Relaxed structures: Mg5S3SeTe

Shear strain was applied to Mg5S3SeTe between [100] and [010]. The strain is the decrease of the right angle between them, in hundredths of a radian. Indices refer to the conventional cell of the ordered crystal (Imm2). On the tetragonal axes of the simpler crystal in which S and Se aren't told apart, [010] is of the type <100> and [100] is of the type <100>. Only the atoms relaxed in the strained cells.

Mg5S3SeTe (Imm2), relaxed in vdW-DF-cx (VASP):
{"group": "Imm2", "cell": {"a": 4.182, "b": 4.183, "c": 29.013}, "sites": [["Mg", "2a", 0, 0, 0.1041], ["Mg", "2a", 0, 0, 0.298], ["Mg", "2a", 0, 0, 0.5123], ["Mg", "2a", 0, 0, 0.6952], ["Mg", "2a", 0, 0, 0.8904], ["S", "2b", 0, 0.5, 0.0586], ["S", "2b", 0, 0.5, 0.6495], ["S", "2b", 0, 0.5, 0.844], ["Se", "2b", 0, 0.5, 0.2466], ["Te", "2b", 0, 0.5, 0.4514]]}

Mg5S3SeTe (Imm2), relaxed in MS0 (VASP):
{"group": "Imm2", "cell": {"a": 4.169, "b": 4.169, "c": 29.153}, "sites": [["Mg", "2a", 0, 0, 0.1041], ["Mg", "2a", 0, 0, 0.2979], ["Mg", "2a", 0, 0, 0.5121], ["Mg", "2a", 0, 0, 0.6954], ["Mg", "2a", 0, 0, 0.8904], ["S", "2b", 0, 0.5, 0.0585], ["S", "2b", 0, 0.5, 0.6496], ["S", "2b", 0, 0.5, 0.844], ["Se", "2b", 0, 0.5, 0.2467], ["Te", "2b", 0, 0.5, 0.4513]]}

Mg5S3SeTe (Imm2), relaxed in r2SCAN+D3(BJ)+SOC (our DFT code):
{"group": "Imm2", "cell": {"a": 4.156, "b": 4.156, "c": 28.873}, "sites": [["Mg", "2a", 0, 0, 0.1041], ["Mg", "2a", 0, 0, 0.2979], ["Mg", "2a", 0, 0, 0.5122], ["Mg", "2a", 0, 0, 0.6954], ["Mg", "2a", 0, 0, 0.8904], ["S", "2b", 0, 0.5, 0.0585], ["S", "2b", 0, 0.5, 0.6496], ["S", "2b", 0, 0.5, 0.844], ["Se", "2b", 0, 0.5, 0.2467], ["Te", "2b", 0, 0.5, 0.4513]]}

Mg5S3SeTe (Imm2), relaxed in CAM-B3LYP (our DFT code):
{"group": "Imm2", "cell": {"a": 4.162, "b": 4.162, "c": 29.169}, "sites": [["Mg", "2a", 0, 0, 0.1039], ["Mg", "2a", 0, 0, 0.298], ["Mg", "2a", 0, 0, 0.5116], ["Mg", "2a", 0, 0, 0.6956], ["Mg", "2a", 0, 0, 0.8909], ["S", "2b", 0, 0.5, 0.0581], ["S", "2b", 0, 0.5, 0.6496], ["S", "2b", 0, 0.5, 0.8443], ["Se", "2b", 0, 0.5, 0.2468], ["Te", "2b", 0, 0.5, 0.4512]]}

Mg5S3SeTe (Imm2), relaxed in LDA (SIESTA):
{"group": "Imm2", "cell": {"a": 4.167, "b": 4.167, "c": 28.721}, "sites": [["Mg", "2a", 0, 0, 0.104], ["Mg", "2a", 0, 0, 0.298], ["Mg", "2a", 0, 0, 0.5121], ["Mg", "2a", 0, 0, 0.6952], ["Mg", "2a", 0, 0, 0.8907], ["S", "2b", 0, 0.5, 0.0585], ["S", "2b", 0, 0.5, 0.6494], ["S", "2b", 0, 0.5, 0.8441], ["Se", "2b", 0, 0.5, 0.2466], ["Te", "2b", 0, 0.5, 0.4514]]}

Mg5S3SeTe (Imm2), +2.25% shear strain between [100] and [010], relaxed in r2SCAN (our DFT code):
{"group": "C2", "cell": {"a": 5.839, "b": 29.075, "c": 4.176, "beta": 134.36}, "sites": [["Mg", "2a", 0, 0.1041, 0], ["Mg", "2a", 0, 0.2979, 0], ["Mg", "2a", 0, 0.5121, 0], ["Mg", "2a", 0, 0.6955, 0], ["Mg", "2a", 0, 0.8905, 0], ["S", "2b", 0, 0.1496, 0.5], ["S", "2b", 0, 0.344, 0.5], ["S", "2b", 0, 0.5584, 0.5], ["Se", "2b", 0, 0.7467, 0.5], ["Te", "2b", 0, 0.9513, 0.5]]}

Mg5S3SeTe (Imm2), +2.25% shear strain between [100] and [010], relaxed in PBEsol (our DFT code):
{"group": "C2", "cell": {"a": 5.831, "b": 28.943, "c": 4.17, "beta": 134.36}, "sites": [["Mg", "2a", 0, 0.1041, 0], ["Mg", "2a", 0, 0.298, 0], ["Mg", "2a", 0, 0.5122, 0], ["Mg", "2a", 0, 0.6953, 0], ["Mg", "2a", 0, 0.8904, 0], ["S", "2b", 0, 0.1495, 0.5], ["S", "2b", 0, 0.3441, 0.5], ["S", "2b", 0, 0.5585, 0.5], ["Se", "2b", 0, 0.7467, 0.5], ["Te", "2b", 0, 0.9513, 0.5]]}

Mg5S3SeTe (Imm2), +2.25% shear strain between [100] and [010], relaxed in vdW-DF-cx (VASP):
{"group": "C2", "cell": {"a": 5.848, "b": 29.016, "c": 4.183, "beta": 134.35}, "sites": [["Mg", "2a", 0, 0.1041, 0], ["Mg", "2a", 0, 0.298, 0], ["Mg", "2a", 0, 0.5123, 0], ["Mg", "2a", 0, 0.6952, 0], ["Mg", "2a", 0, 0.8904, 0], ["S", "2b", 0, 0.1495, 0.5], ["S", "2b", 0, 0.344, 0.5], ["S", "2b", 0, 0.5585, 0.5], ["Se", "2b", 0, 0.7466, 0.5], ["Te", "2b", 0, 0.9514, 0.5]]}

Mg5S3SeTe (Imm2), +2.25% shear strain between [100] and [010], relaxed in MS0 (VASP):
{"group": "C2", "cell": {"a": 5.83, "b": 29.153, "c": 4.17, "beta": 134.35}, "sites": [["Mg", "2a", 0, 0.1041, 0], ["Mg", "2a", 0, 0.2979, 0], ["Mg", "2a", 0, 0.5121, 0], ["Mg", "2a", 0, 0.6954, 0], ["Mg", "2a", 0, 0.8904, 0], ["S", "2b", 0, 0.1496, 0.5], ["S", "2b", 0, 0.344, 0.5], ["S", "2b", 0, 0.5585, 0.5], ["Se", "2b", 0, 0.7467, 0.5], ["Te", "2b", 0, 0.9513, 0.5]]}

Mg5S3SeTe (Imm2), +2.25% shear strain between [100] and [010], relaxed in r2SCAN+D3(BJ)+SOC (our DFT code):
{"group": "C2", "cell": {"a": 5.812, "b": 28.873, "c": 4.156, "beta": 134.35}, "sites": [["Mg", "2a", 0, 0.1041, 0], ["Mg", "2a", 0, 0.2979, 0], ["Mg", "2a", 0, 0.5122, 0], ["Mg", "2a", 0, 0.6954, 0], ["Mg", "2a", 0, 0.8904, 0], ["S", "2b", 0, 0.1496, 0.5], ["S", "2b", 0, 0.344, 0.5], ["S", "2b", 0, 0.5585, 0.5], ["Se", "2b", 0, 0.7467, 0.5], ["Te", "2b", 0, 0.9513, 0.5]]}

Mg5S3SeTe (Imm2), +2.25% shear strain between [100] and [010], relaxed in HSE06 (our DFT code):
{"group": "C2", "cell": {"a": 5.835, "b": 29.123, "c": 4.173, "beta": 134.36}, "sites": [["Mg", "2a", 0, 0.104, 0], ["Mg", "2a", 0, 0.298, 0], ["Mg", "2a", 0, 0.512, 0], ["Mg", "2a", 0, 0.6954, 0], ["Mg", "2a", 0, 0.8906, 0], ["S", "2b", 0, 0.1495, 0.5], ["S", "2b", 0, 0.3441, 0.5], ["S", "2b", 0, 0.5583, 0.5], ["Se", "2b", 0, 0.7467, 0.5], ["Te", "2b", 0, 0.9513, 0.5]]}

Mg5S3SeTe (Imm2), +2.25% shear strain between [100] and [010], relaxed in CAM-B3LYP (our DFT code):
{"group": "C2", "cell": {"a": 5.82, "b": 29.166, "c": 4.162, "beta": 134.35}, "sites": [["Mg", "2a", 0, 0.1091, 0], ["Mg", "2a", 0, 0.3043, 0], ["Mg", "2a", 0, 0.4884, 0], ["Mg", "2a", 0, 0.702, 0], ["Mg", "2a", 0, 0.8961, 0], ["S", "2b", 0, 0.1557, 0.5], ["S", "2b", 0, 0.3504, 0.5], ["S", "2b", 0, 0.9419, 0.5], ["Se", "2b", 0, 0.7532, 0.5], ["Te", "2b", 0, 0.5488, 0.5]]}

Mg5S3SeTe (Imm2), +2.25% shear strain between [100] and [010], relaxed in LDA (SIESTA):
{"group": "C2", "cell": {"a": 5.828, "b": 28.72, "c": 4.168, "beta": 134.36}, "sites": [["Mg", "2a", 0, 0.104, 0], ["Mg", "2a", 0, 0.298, 0], ["Mg", "2a", 0, 0.5121, 0], ["Mg", "2a", 0, 0.6952, 0], ["Mg", "2a", 0, 0.8907, 0], ["S", "2b", 0, 0.1494, 0.5], ["S", "2b", 0, 0.3441, 0.5], ["S", "2b", 0, 0.5585, 0.5], ["Se", "2b", 0, 0.7466, 0.5], ["Te", "2b", 0, 0.9514, 0.5]]}

Mg5S3SeTe (Imm2), +4.5% shear strain between [100] and [010], relaxed in r2SCAN (our DFT code):
{"group": "C2", "cell": {"a": 5.773, "b": 29.075, "c": 4.177, "beta": 133.71}, "sites": [["Mg", "2a", 0, 0.1041, 0], ["Mg", "2a", 0, 0.2979, 0], ["Mg", "2a", 0, 0.5121, 0], ["Mg", "2a", 0, 0.6955, 0], ["Mg", "2a", 0, 0.8905, 0], ["S", "2b", 0, 0.1496, 0.5], ["S", "2b", 0, 0.344, 0.5], ["S", "2b", 0, 0.5584, 0.5], ["Se", "2b", 0, 0.7467, 0.5], ["Te", "2b", 0, 0.9513, 0.5]]}

Mg5S3SeTe (Imm2), +4.5% shear strain between [100] and [010], relaxed in PBEsol (our DFT code):
{"group": "C2", "cell": {"a": 5.764, "b": 28.943, "c": 4.171, "beta": 133.71}, "sites": [["Mg", "2a", 0, 0.104, 0], ["Mg", "2a", 0, 0.298, 0], ["Mg", "2a", 0, 0.5122, 0], ["Mg", "2a", 0, 0.6953, 0], ["Mg", "2a", 0, 0.8904, 0], ["S", "2b", 0, 0.1495, 0.5], ["S", "2b", 0, 0.3441, 0.5], ["S", "2b", 0, 0.5585, 0.5], ["Se", "2b", 0, 0.7467, 0.5], ["Te", "2b", 0, 0.9513, 0.5]]}

Mg5S3SeTe (Imm2), +4.5% shear strain between [100] and [010], relaxed in vdW-DF-cx (VASP):
{"group": "C2", "cell": {"a": 5.782, "b": 29.016, "c": 4.183, "beta": 133.71}, "sites": [["Mg", "2a", 0, 0.1041, 0], ["Mg", "2a", 0, 0.298, 0], ["Mg", "2a", 0, 0.5123, 0], ["Mg", "2a", 0, 0.6952, 0], ["Mg", "2a", 0, 0.8904, 0], ["S", "2b", 0, 0.1495, 0.5], ["S", "2b", 0, 0.344, 0.5], ["S", "2b", 0, 0.5585, 0.5], ["Se", "2b", 0, 0.7466, 0.5], ["Te", "2b", 0, 0.9513, 0.5]]}

Mg5S3SeTe (Imm2), +4.5% shear strain between [100] and [010], relaxed in MS0 (VASP):
{"group": "C2", "cell": {"a": 5.764, "b": 29.153, "c": 4.17, "beta": 133.71}, "sites": [["Mg", "2a", 0, 0.1041, 0], ["Mg", "2a", 0, 0.2979, 0], ["Mg", "2a", 0, 0.5121, 0], ["Mg", "2a", 0, 0.6954, 0], ["Mg", "2a", 0, 0.8904, 0], ["S", "2b", 0, 0.1496, 0.5], ["S", "2b", 0, 0.344, 0.5], ["S", "2b", 0, 0.5585, 0.5], ["Se", "2b", 0, 0.7467, 0.5], ["Te", "2b", 0, 0.9513, 0.5]]}

Mg5S3SeTe (Imm2), +4.5% shear strain between [100] and [010], relaxed in r2SCAN+D3(BJ)+SOC (our DFT code):
{"group": "C2", "cell": {"a": 5.745, "b": 28.873, "c": 4.157, "beta": 133.71}, "sites": [["Mg", "2a", 0, 0.1041, 0], ["Mg", "2a", 0, 0.2979, 0], ["Mg", "2a", 0, 0.5122, 0], ["Mg", "2a", 0, 0.6954, 0], ["Mg", "2a", 0, 0.8904, 0], ["S", "2b", 0, 0.1496, 0.5], ["S", "2b", 0, 0.344, 0.5], ["S", "2b", 0, 0.5585, 0.5], ["Se", "2b", 0, 0.7467, 0.5], ["Te", "2b", 0, 0.9513, 0.5]]}

Mg5S3SeTe (Imm2), +4.5% shear strain between [100] and [010], relaxed in HSE06 (our DFT code):
{"group": "C2", "cell": {"a": 5.769, "b": 29.123, "c": 4.174, "beta": 133.71}, "sites": [["Mg", "2a", 0, 0.104, 0], ["Mg", "2a", 0, 0.298, 0], ["Mg", "2a", 0, 0.512, 0], ["Mg", "2a", 0, 0.6954, 0], ["Mg", "2a", 0, 0.8906, 0], ["S", "2b", 0, 0.1495, 0.5], ["S", "2b", 0, 0.3442, 0.5], ["S", "2b", 0, 0.5583, 0.5], ["Se", "2b", 0, 0.7467, 0.5], ["Te", "2b", 0, 0.9513, 0.5]]}

Mg5S3SeTe (Imm2), +4.5% shear strain between [100] and [010], relaxed in CAM-B3LYP (our DFT code):
{"group": "C2", "cell": {"a": 5.753, "b": 29.166, "c": 4.163, "beta": 133.71}, "sites": [["Mg", "2a", 0, 0.1091, 0], ["Mg", "2a", 0, 0.3043, 0], ["Mg", "2a", 0, 0.4885, 0], ["Mg", "2a", 0, 0.702, 0], ["Mg", "2a", 0, 0.8961, 0], ["S", "2b", 0, 0.1557, 0.5], ["S", "2b", 0, 0.3504, 0.5], ["S", "2b", 0, 0.9419, 0.5], ["Se", "2b", 0, 0.7531, 0.5], ["Te", "2b", 0, 0.5488, 0.5]]}

Mg5S3SeTe (Imm2), +4.5% shear strain between [100] and [010], relaxed in LDA (SIESTA):
{"group": "C2", "cell": {"a": 5.761, "b": 28.72, "c": 4.169, "beta": 133.71}, "sites": [["Mg", "2a", 0, 0.104, 0], ["Mg", "2a", 0, 0.298, 0], ["Mg", "2a", 0, 0.5121, 0], ["Mg", "2a", 0, 0.6952, 0], ["Mg", "2a", 0, 0.8907, 0], ["S", "2b", 0, 0.1494, 0.5], ["S", "2b", 0, 0.3441, 0.5], ["S", "2b", 0, 0.5585, 0.5], ["Se", "2b", 0, 0.7466, 0.5], ["Te", "2b", 0, 0.9514, 0.5]]}

Mg5S3SeTe (Imm2), +6.75% shear strain between [100] and [010], relaxed in r2SCAN (our DFT code):
{"group": "C2", "cell": {"a": 5.706, "b": 29.075, "c": 4.178, "beta": 133.07}, "sites": [["Mg", "2a", 0, 0.1041, 0], ["Mg", "2a", 0, 0.2979, 0], ["Mg", "2a", 0, 0.512, 0], ["Mg", "2a", 0, 0.6955, 0], ["Mg", "2a", 0, 0.8905, 0], ["S", "2b", 0, 0.1496, 0.5], ["S", "2b", 0, 0.344, 0.5], ["S", "2b", 0, 0.5584, 0.5], ["Se", "2b", 0, 0.7467, 0.5], ["Te", "2b", 0, 0.9513, 0.5]]}

Mg5S3SeTe (Imm2), +6.75% shear strain between [100] and [010], relaxed in PBEsol (our DFT code):
{"group": "C2", "cell": {"a": 5.698, "b": 28.943, "c": 4.172, "beta": 133.07}, "sites": [["Mg", "2a", 0, 0.104, 0], ["Mg", "2a", 0, 0.298, 0], ["Mg", "2a", 0, 0.5122, 0], ["Mg", "2a", 0, 0.6953, 0], ["Mg", "2a", 0, 0.8905, 0], ["S", "2b", 0, 0.1495, 0.5], ["S", "2b", 0, 0.3441, 0.5], ["S", "2b", 0, 0.5584, 0.5], ["Se", "2b", 0, 0.7467, 0.5], ["Te", "2b", 0, 0.9513, 0.5]]}

Mg5S3SeTe (Imm2), +6.75% shear strain between [100] and [010], relaxed in vdW-DF-cx (VASP):
{"group": "C2", "cell": {"a": 5.715, "b": 29.016, "c": 4.185, "beta": 133.07}, "sites": [["Mg", "2a", 0, 0.104, 0], ["Mg", "2a", 0, 0.298, 0], ["Mg", "2a", 0, 0.5123, 0], ["Mg", "2a", 0, 0.6953, 0], ["Mg", "2a", 0, 0.8904, 0], ["S", "2b", 0, 0.1495, 0.5], ["S", "2b", 0, 0.344, 0.5], ["S", "2b", 0, 0.5585, 0.5], ["Se", "2b", 0, 0.7466, 0.5], ["Te", "2b", 0, 0.9513, 0.5]]}

Mg5S3SeTe (Imm2), +6.75% shear strain between [100] and [010], relaxed in MS0 (VASP):
{"group": "C2", "cell": {"a": 5.697, "b": 29.153, "c": 4.172, "beta": 133.07}, "sites": [["Mg", "2a", 0, 0.1041, 0], ["Mg", "2a", 0, 0.298, 0], ["Mg", "2a", 0, 0.5121, 0], ["Mg", "2a", 0, 0.6954, 0], ["Mg", "2a", 0, 0.8905, 0], ["S", "2b", 0, 0.1496, 0.5], ["S", "2b", 0, 0.344, 0.5], ["S", "2b", 0, 0.5584, 0.5], ["Se", "2b", 0, 0.7467, 0.5], ["Te", "2b", 0, 0.9513, 0.5]]}

Mg5S3SeTe (Imm2), +6.75% shear strain between [100] and [010], relaxed in r2SCAN+D3(BJ)+SOC (our DFT code):
{"group": "C2", "cell": {"a": 5.679, "b": 28.873, "c": 4.158, "beta": 133.07}, "sites": [["Mg", "2a", 0, 0.1041, 0], ["Mg", "2a", 0, 0.2979, 0], ["Mg", "2a", 0, 0.5122, 0], ["Mg", "2a", 0, 0.6954, 0], ["Mg", "2a", 0, 0.8904, 0], ["S", "2b", 0, 0.1496, 0.5], ["S", "2b", 0, 0.344, 0.5], ["S", "2b", 0, 0.5585, 0.5], ["Se", "2b", 0, 0.7467, 0.5], ["Te", "2b", 0, 0.9513, 0.5]]}

Mg5S3SeTe (Imm2), +6.75% shear strain between [100] and [010], relaxed in HSE06 (our DFT code):
{"group": "C2", "cell": {"a": 5.703, "b": 29.123, "c": 4.176, "beta": 133.07}, "sites": [["Mg", "2a", 0, 0.104, 0], ["Mg", "2a", 0, 0.2981, 0], ["Mg", "2a", 0, 0.512, 0], ["Mg", "2a", 0, 0.6954, 0], ["Mg", "2a", 0, 0.8906, 0], ["S", "2b", 0, 0.1495, 0.5], ["S", "2b", 0, 0.3442, 0.5], ["S", "2b", 0, 0.5583, 0.5], ["Se", "2b", 0, 0.7468, 0.5], ["Te", "2b", 0, 0.9513, 0.5]]}

Mg5S3SeTe (Imm2), +6.75% shear strain between [100] and [010], relaxed in CAM-B3LYP (our DFT code):
{"group": "C2", "cell": {"a": 5.687, "b": 29.166, "c": 4.164, "beta": 133.07}, "sites": [["Mg", "2a", 0, 0.1091, 0], ["Mg", "2a", 0, 0.3043, 0], ["Mg", "2a", 0, 0.4885, 0], ["Mg", "2a", 0, 0.702, 0], ["Mg", "2a", 0, 0.8961, 0], ["S", "2b", 0, 0.1557, 0.5], ["S", "2b", 0, 0.3504, 0.5], ["S", "2b", 0, 0.942, 0.5], ["Se", "2b", 0, 0.7531, 0.5], ["Te", "2b", 0, 0.5488, 0.5]]}

Mg5S3SeTe (Imm2), +6.75% shear strain between [100] and [010], relaxed in LDA (SIESTA):
{"group": "C2", "cell": {"a": 5.695, "b": 28.72, "c": 4.17, "beta": 133.07}, "sites": [["Mg", "2a", 0, 0.104, 0], ["Mg", "2a", 0, 0.298, 0], ["Mg", "2a", 0, 0.5121, 0], ["Mg", "2a", 0, 0.6952, 0], ["Mg", "2a", 0, 0.8907, 0], ["S", "2b", 0, 0.1494, 0.5], ["S", "2b", 0, 0.3441, 0.5], ["S", "2b", 0, 0.5585, 0.5], ["Se", "2b", 0, 0.7466, 0.5], ["Te", "2b", 0, 0.9514, 0.5]]}
